Trigonal Cd5Ga3 from first principles

Cd5Ga3 was modelled from In5Ga3 (C2/m; itself made from In by substitution) by replacing In by Tl, then replacing Tl by Cd.

GPAW relaxed the cell in PBEsol, with GPAW's PBE PAW data sets, plane waves to 550 eV, Gaussian smearing of 0.1 eV.

Computing times, on virtual CPUs of a shared server
Method | k-points | One run
PBEsol (GPAW) | 7×7×7 | 2.1 min on 4 CPUs
rSCAN (VASP) | 7×7×7 | not given
One run is the wall time to compute the 8-atom cell from scratch, at fixed geometry with those k-points, plus any analysis of its bands, orbitals and charges, which differs between methods.

The density of states is a broadened average over interpolated bands, and can be 20% or more from the value at the Fermi level itself.

The crystal is trigonal (R-3m). Its primitive cell in JSON:
{"lattice_angstrom": [[4.97, -3.1444, 0.2595], [4.97, 3.1444, 0.2595], [-3.2507, 0.0, 4.9071]], "species": ["Ga", "Ga", "Ga", "Cd", "Cd", "Cd", "Cd", "Cd"], "fractional": [[0.5, 0.0, 0.0], [0.0, 0.0, 0.5], [0.0, 0.5, 0.0], [0.5, 0.5, 0.5], [0.5, 0.5, 0.0], [0.5, 0.0, 0.5], [0.0, 0.5, 0.5], [0.0, 0.0, 0.0]]}

Formation energy (eV/atom): PBEsol gives 0.039
Volume per atom (Å³): PBEsol gives 19.83
Density of states at E_F (states/eV per atom): PBEsol gives 0.28

It has no band gap in PBEsol. With 9×9×9 k-points in place of 7×7×7, PBEsol gives a density of states at E_F of 0.34 states/eV per atom. Local-orbital PBEsol in the program SIESTA has no result, as it relaxes the crystal to another structure. The machine-learned potential PET-OMAD-S has no result, as it relaxes the crystal to another structure.

In PBEsol it is unstable against its elements.